Relaxed structures: B6N5P

Biaxial strain was applied to B6N5P in the (010) plane. Positive strain is tensile. Indices refer to the conventional cell of the ordered crystal (Cm). The atoms and the rest of the lattice relaxed, so that the only stress is the imposed one.

B6N5P (Cm), relaxed in r2SCAN (our DFT code):
{"group": "Cm", "cell": {"a": 9.99, "b": 2.656, "c": 6.42, "beta": 106.19}, "sites": [["B", "2a", 0.0689, 0.5, 0.1344], ["B", "2a", 0.1118, 0.5, 0.7168], ["B", "2a", 0.2208, 0, 0.447], ["B", "2a", 0.2638, 0, 0.0705], ["B", "2a", 0.3876, 0.5, 0.7365], ["B", "2a", 0.4463, 0.5, 0.3882], ["N", "2a", 0.0188, 0, 0.642], ["N", "2a", 0.0755, 0, 0.2765], ["N", "2a", 0.176, 0.5, 0.9968], ["N", "2a", 0.2332, 0.5, 0.5872], ["N", "2a", 0.3466, 0, 0.3262], ["P", "2a", 0.4008, 0, 0.928]]}

B6N5P (Cm), relaxed in PBEsol (VASP):
{"group": "Cm", "cell": {"a": 9.973, "b": 2.65, "c": 6.407, "beta": 106.2}, "sites": [["B", "2a", 0.0691, 0.5, 0.1351], ["B", "2a", 0.1122, 0.5, 0.7179], ["B", "2a", 0.221, 0, 0.4474], ["B", "2a", 0.2634, 0, 0.0708], ["B", "2a", 0.3877, 0.5, 0.735], ["B", "2a", 0.4463, 0.5, 0.3877], ["N", "2a", 0.019, 0, 0.642], ["N", "2a", 0.0753, 0, 0.2763], ["N", "2a", 0.1757, 0.5, 0.9959], ["N", "2a", 0.2332, 0.5, 0.5875], ["N", "2a", 0.3464, 0, 0.3261], ["P", "2a", 0.4007, 0, 0.9283]]}

B6N5P (Cm), relaxed in r2SCAN+D3(BJ)-ATM (our DFT code):
{"group": "Cm", "cell": {"a": 9.974, "b": 2.651, "c": 6.408, "beta": 106.19}, "sites": [["B", "2a", 0.0689, 0.5, 0.1345], ["B", "2a", 0.1119, 0.5, 0.7169], ["B", "2a", 0.2208, 0, 0.4471], ["B", "2a", 0.2638, 0, 0.0704], ["B", "2a", 0.3876, 0.5, 0.7363], ["B", "2a", 0.4463, 0.5, 0.3882], ["N", "2a", 0.0189, 0, 0.642], ["N", "2a", 0.0754, 0, 0.2765], ["N", "2a", 0.176, 0.5, 0.9966], ["N", "2a", 0.2331, 0.5, 0.5873], ["N", "2a", 0.3465, 0, 0.3262], ["P", "2a", 0.4008, 0, 0.928]]}

B6N5P (Cm), -2% biaxial strain in the (010) plane, relaxed in r2SCAN (our DFT code):
{"group": "Cm", "cell": {"a": 9.791, "b": 2.67, "c": 6.292, "beta": 106.19}, "sites": [["B", "2a", 0.0687, 0.5, 0.1348], ["B", "2a", 0.1129, 0.5, 0.7183], ["B", "2a", 0.2211, 0, 0.4471], ["B", "2a", 0.2633, 0, 0.0708], ["B", "2a", 0.388, 0.5, 0.7365], ["B", "2a", 0.4468, 0.5, 0.3882], ["N", "2a", 0.0196, 0, 0.6427], ["N", "2a", 0.0746, 0, 0.2757], ["N", "2a", 0.1759, 0.5, 0.9956], ["N", "2a", 0.2326, 0.5, 0.5868], ["N", "2a", 0.3464, 0, 0.3267], ["P", "2a", 0.4002, 0, 0.9268]]}

B6N5P (Cm), -2% biaxial strain in the (010) plane, relaxed in PBEsol (VASP):
{"group": "Cm", "cell": {"a": 9.774, "b": 2.665, "c": 6.278, "beta": 106.2}, "sites": [["B", "2a", 0.069, 0.5, 0.1358], ["B", "2a", 0.1131, 0.5, 0.7191], ["B", "2a", 0.2213, 0, 0.4476], ["B", "2a", 0.2627, 0, 0.071], ["B", "2a", 0.3881, 0.5, 0.7351], ["B", "2a", 0.4465, 0.5, 0.3876], ["N", "2a", 0.0199, 0, 0.6427], ["N", "2a", 0.0745, 0, 0.2755], ["N", "2a", 0.1757, 0.5, 0.995], ["N", "2a", 0.2326, 0.5, 0.5868], ["N", "2a", 0.3464, 0, 0.3267], ["P", "2a", 0.4002, 0, 0.927]]}

B6N5P (Cm), -2% biaxial strain in the (010) plane, relaxed in r2SCAN+D3(BJ)-ATM (our DFT code):
{"group": "Cm", "cell": {"a": 9.774, "b": 2.665, "c": 6.28, "beta": 106.19}, "sites": [["B", "2a", 0.0687, 0.5, 0.1349], ["B", "2a", 0.1129, 0.5, 0.7184], ["B", "2a", 0.2211, 0, 0.4471], ["B", "2a", 0.2632, 0, 0.0708], ["B", "2a", 0.388, 0.5, 0.7363], ["B", "2a", 0.4467, 0.5, 0.3882], ["N", "2a", 0.0196, 0, 0.6427], ["N", "2a", 0.0746, 0, 0.2757], ["N", "2a", 0.1758, 0.5, 0.9955], ["N", "2a", 0.2326, 0.5, 0.5868], ["N", "2a", 0.3464, 0, 0.3268], ["P", "2a", 0.4002, 0, 0.9268]]}

B6N5P (Cm), -1% biaxial strain in the (010) plane, relaxed in r2SCAN (our DFT code):
{"group": "Cm", "cell": {"a": 9.891, "b": 2.663, "c": 6.356, "beta": 106.19}, "sites": [["B", "2a", 0.0688, 0.5, 0.1346], ["B", "2a", 0.1124, 0.5, 0.7176], ["B", "2a", 0.2209, 0, 0.447], ["B", "2a", 0.2636, 0, 0.0706], ["B", "2a", 0.3878, 0.5, 0.7364], ["B", "2a", 0.4466, 0.5, 0.3882], ["N", "2a", 0.0192, 0, 0.6423], ["N", "2a", 0.075, 0, 0.2762], ["N", "2a", 0.1759, 0.5, 0.9961], ["N", "2a", 0.2329, 0.5, 0.5871], ["N", "2a", 0.3464, 0, 0.3264], ["P", "2a", 0.4005, 0, 0.9274]]}

B6N5P (Cm), -1% biaxial strain in the (010) plane, relaxed in PBEsol (VASP):
{"group": "Cm", "cell": {"a": 9.873, "b": 2.657, "c": 6.342, "beta": 106.2}, "sites": [["B", "2a", 0.069, 0.5, 0.1354], ["B", "2a", 0.1127, 0.5, 0.7186], ["B", "2a", 0.2211, 0, 0.4475], ["B", "2a", 0.2631, 0, 0.0709], ["B", "2a", 0.3879, 0.5, 0.735], ["B", "2a", 0.4464, 0.5, 0.3877], ["N", "2a", 0.0195, 0, 0.6423], ["N", "2a", 0.0749, 0, 0.276], ["N", "2a", 0.1757, 0.5, 0.9954], ["N", "2a", 0.2329, 0.5, 0.5872], ["N", "2a", 0.3464, 0, 0.3264], ["P", "2a", 0.4005, 0, 0.9277]]}

B6N5P (Cm), -1% biaxial strain in the (010) plane, relaxed in r2SCAN+D3(BJ)-ATM (our DFT code):
{"group": "Cm", "cell": {"a": 9.874, "b": 2.658, "c": 6.344, "beta": 106.19}, "sites": [["B", "2a", 0.0688, 0.5, 0.1346], ["B", "2a", 0.1124, 0.5, 0.7177], ["B", "2a", 0.221, 0, 0.4471], ["B", "2a", 0.2635, 0, 0.0706], ["B", "2a", 0.3878, 0.5, 0.7363], ["B", "2a", 0.4466, 0.5, 0.3882], ["N", "2a", 0.0192, 0, 0.6423], ["N", "2a", 0.075, 0, 0.2762], ["N", "2a", 0.1758, 0.5, 0.996], ["N", "2a", 0.2329, 0.5, 0.5871], ["N", "2a", 0.3464, 0, 0.3265], ["P", "2a", 0.4005, 0, 0.9274]]}

B6N5P (Cm), +1% biaxial strain in the (010) plane, relaxed in r2SCAN (our DFT code):
{"group": "Cm", "cell": {"a": 10.091, "b": 2.65, "c": 6.484, "beta": 106.19}, "sites": [["B", "2a", 0.069, 0.5, 0.1344], ["B", "2a", 0.1112, 0.5, 0.7158], ["B", "2a", 0.2206, 0, 0.4471], ["B", "2a", 0.264, 0, 0.0703], ["B", "2a", 0.3873, 0.5, 0.7366], ["B", "2a", 0.4459, 0.5, 0.3881], ["N", "2a", 0.0185, 0, 0.6417], ["N", "2a", 0.0759, 0, 0.2767], ["N", "2a", 0.1762, 0.5, 0.9977], ["N", "2a", 0.2334, 0.5, 0.5873], ["N", "2a", 0.3468, 0, 0.326], ["P", "2a", 0.4011, 0, 0.9285]]}

B6N5P (Cm), +1% biaxial strain in the (010) plane, relaxed in PBEsol (VASP):
{"group": "Cm", "cell": {"a": 10.073, "b": 2.643, "c": 6.471, "beta": 106.2}, "sites": [["B", "2a", 0.0692, 0.5, 0.1349], ["B", "2a", 0.1117, 0.5, 0.7171], ["B", "2a", 0.2209, 0, 0.4474], ["B", "2a", 0.2637, 0, 0.0707], ["B", "2a", 0.3875, 0.5, 0.735], ["B", "2a", 0.446, 0.5, 0.3877], ["N", "2a", 0.0187, 0, 0.6417], ["N", "2a", 0.0757, 0, 0.2766], ["N", "2a", 0.1759, 0.5, 0.9967], ["N", "2a", 0.2334, 0.5, 0.5876], ["N", "2a", 0.3465, 0, 0.3259], ["P", "2a", 0.401, 0, 0.9288]]}

B6N5P (Cm), +1% biaxial strain in the (010) plane, relaxed in r2SCAN+D3(BJ)-ATM (our DFT code):
{"group": "Cm", "cell": {"a": 10.074, "b": 2.645, "c": 6.473, "beta": 106.19}, "sites": [["B", "2a", 0.069, 0.5, 0.1344], ["B", "2a", 0.1113, 0.5, 0.716], ["B", "2a", 0.2206, 0, 0.4471], ["B", "2a", 0.264, 0, 0.0703], ["B", "2a", 0.3874, 0.5, 0.7364], ["B", "2a", 0.446, 0.5, 0.3881], ["N", "2a", 0.0186, 0, 0.6417], ["N", "2a", 0.0758, 0, 0.2767], ["N", "2a", 0.1762, 0.5, 0.9975], ["N", "2a", 0.2334, 0.5, 0.5873], ["N", "2a", 0.3468, 0, 0.326], ["P", "2a", 0.4011, 0, 0.9285]]}

B6N5P (Cm), +2% biaxial strain in the (010) plane, relaxed in r2SCAN (our DFT code):
{"group": "Cm", "cell": {"a": 10.19, "b": 2.644, "c": 6.549, "beta": 106.19}, "sites": [["B", "2a", 0.0692, 0.5, 0.1344], ["B", "2a", 0.1104, 0.5, 0.7145], ["B", "2a", 0.2204, 0, 0.4471], ["B", "2a", 0.2642, 0, 0.0701], ["B", "2a", 0.3871, 0.5, 0.7367], ["B", "2a", 0.4455, 0.5, 0.388], ["N", "2a", 0.0182, 0, 0.6414], ["N", "2a", 0.0763, 0, 0.2769], ["N", "2a", 0.1765, 0.5, 0.9988], ["N", "2a", 0.2336, 0.5, 0.5871], ["N", "2a", 0.3472, 0, 0.326], ["P", "2a", 0.4014, 0, 0.929]]}

B6N5P (Cm), +2% biaxial strain in the (010) plane, relaxed in PBEsol (VASP):
{"group": "Cm", "cell": {"a": 10.173, "b": 2.638, "c": 6.535, "beta": 106.2}, "sites": [["B", "2a", 0.0693, 0.5, 0.1349], ["B", "2a", 0.111, 0.5, 0.7161], ["B", "2a", 0.2207, 0, 0.4473], ["B", "2a", 0.2639, 0, 0.0705], ["B", "2a", 0.3873, 0.5, 0.7351], ["B", "2a", 0.4457, 0.5, 0.3876], ["N", "2a", 0.0184, 0, 0.6414], ["N", "2a", 0.0761, 0, 0.2768], ["N", "2a", 0.1761, 0.5, 0.9976], ["N", "2a", 0.2336, 0.5, 0.5875], ["N", "2a", 0.3468, 0, 0.3257], ["P", "2a", 0.4013, 0, 0.9292]]}

B6N5P (Cm), +2% biaxial strain in the (010) plane, relaxed in r2SCAN+D3(BJ)-ATM (our DFT code):
{"group": "Cm", "cell": {"a": 10.173, "b": 2.639, "c": 6.537, "beta": 106.19}, "sites": [["B", "2a", 0.0692, 0.5, 0.1345], ["B", "2a", 0.1105, 0.5, 0.7147], ["B", "2a", 0.2204, 0, 0.4472], ["B", "2a", 0.2642, 0, 0.0701], ["B", "2a", 0.3871, 0.5, 0.7365], ["B", "2a", 0.4455, 0.5, 0.388], ["N", "2a", 0.0183, 0, 0.6414], ["N", "2a", 0.0763, 0, 0.2769], ["N", "2a", 0.1764, 0.5, 0.9986], ["N", "2a", 0.2336, 0.5, 0.5872], ["N", "2a", 0.3471, 0, 0.326], ["P", "2a", 0.4013, 0, 0.929]]}

B6N5P (Cm), +2% biaxial strain in the (010) plane, other dimensions held, relaxed in r2SCAN (our DFT code):
{"group": "Cm", "cell": {"a": 10.19, "b": 2.656, "c": 6.549, "beta": 106.19}, "sites": [["B", "2a", 0.0692, 0.5, 0.1343], ["B", "2a", 0.1105, 0.5, 0.7145], ["B", "2a", 0.2204, 0, 0.447], ["B", "2a", 0.2643, 0, 0.0702], ["B", "2a", 0.387, 0.5, 0.7369], ["B", "2a", 0.4456, 0.5, 0.3881], ["N", "2a", 0.0182, 0, 0.6414], ["N", "2a", 0.0763, 0, 0.2768], ["N", "2a", 0.1766, 0.5, 0.9989], ["N", "2a", 0.2335, 0.5, 0.587], ["N", "2a", 0.3471, 0, 0.326], ["P", "2a", 0.4013, 0, 0.9288]]}

B6N5P (Cm), +2% biaxial strain in the (010) plane, other dimensions held, relaxed in PBEsol (VASP):
{"group": "Cm", "cell": {"a": 10.173, "b": 2.65, "c": 6.535, "beta": 106.2}, "sites": [["B", "2a", 0.0693, 0.5, 0.1348], ["B", "2a", 0.111, 0.5, 0.7161], ["B", "2a", 0.2207, 0, 0.4473], ["B", "2a", 0.2639, 0, 0.0706], ["B", "2a", 0.3872, 0.5, 0.7353], ["B", "2a", 0.4458, 0.5, 0.3877], ["N", "2a", 0.0184, 0, 0.6415], ["N", "2a", 0.076, 0, 0.2767], ["N", "2a", 0.1762, 0.5, 0.9977], ["N", "2a", 0.2336, 0.5, 0.5874], ["N", "2a", 0.3468, 0, 0.3258], ["P", "2a", 0.4012, 0, 0.929]]}

B6N5P (Cm), +2% biaxial strain in the (010) plane, other dimensions held, relaxed in r2SCAN+D3(BJ)-ATM (our DFT code):
{"group": "Cm", "cell": {"a": 10.173, "b": 2.651, "c": 6.537, "beta": 106.19}, "sites": [["B", "2a", 0.0692, 0.5, 0.1343], ["B", "2a", 0.1106, 0.5, 0.7147], ["B", "2a", 0.2204, 0, 0.4471], ["B", "2a", 0.2642, 0, 0.0702], ["B", "2a", 0.3871, 0.5, 0.7368], ["B", "2a", 0.4456, 0.5, 0.3881], ["N", "2a", 0.0183, 0, 0.6414], ["N", "2a", 0.0762, 0, 0.2768], ["N", "2a", 0.1765, 0.5, 0.9987], ["N", "2a", 0.2335, 0.5, 0.5871], ["N", "2a", 0.3471, 0, 0.326], ["P", "2a", 0.4013, 0, 0.9288]]}
